Relaxed structures: NaLiTe

In NaLiTe, every Li atom was replaced by K or Rb. Each began in the structure of NaLiTe, and the atoms and the lattice relaxed within its symmetry.

NaLiTe (P-62m), relaxed in N12 (VASP):
{"group": "P-62m", "cell": {"a": 7.41, "c": 4.558}, "sites": [["Li", "3g", 0, 0.2521, 0.5], ["Na", "3f", 0, 0.5718, 0], ["Te", "1a", 0, 0, 0], ["Te", "2d", "1/3", "2/3", 0.5]]}

NaKTe (P-62m), unstable to distortion according to a learned potential, relaxed in N12 (VASP):
{"group": "P-62m", "cell": {"a": 8.771, "c": 4.911}, "sites": [["K", "3g", 0, 0.2594, 0.5], ["Na", "3f", 0, 0.591, 0], ["Te", "1a", 0, 0, 0], ["Te", "2d", "1/3", "2/3", 0.5]]}

NaKTe (P-62m), unstable to distortion according to a learned potential, relaxed in r2SCAN (VASP):
{"group": "P-62m", "cell": {"a": 8.806, "c": 4.926}, "sites": [["K", "3g", 0, 0.2595, 0.5], ["Na", "3f", 0, 0.5918, 0], ["Te", "1a", 0, 0, 0], ["Te", "2d", "1/3", "2/3", 0.5]]}

NaRbTe (P-62m), unstable to distortion according to a learned potential, relaxed in N12 (VASP):
{"group": "P-62m", "cell": {"a": 9.118, "c": 5.03}, "sites": [["Na", "3f", 0, 0.593, 0], ["Rb", "3g", 0, 0.261, 0.5], ["Te", "1a", 0, 0, 0], ["Te", "2d", "1/3", "2/3", 0.5]]}

NaRbTe (P-62m), unstable to distortion according to a learned potential, relaxed in r2SCAN (VASP):
{"group": "P-62m", "cell": {"a": 9.154, "c": 5.055}, "sites": [["Na", "3f", 0, 0.5908, 0], ["Rb", "3g", 0, 0.2603, 0.5], ["Te", "1a", 0, 0, 0], ["Te", "2d", "1/3", "2/3", 0.5]]}
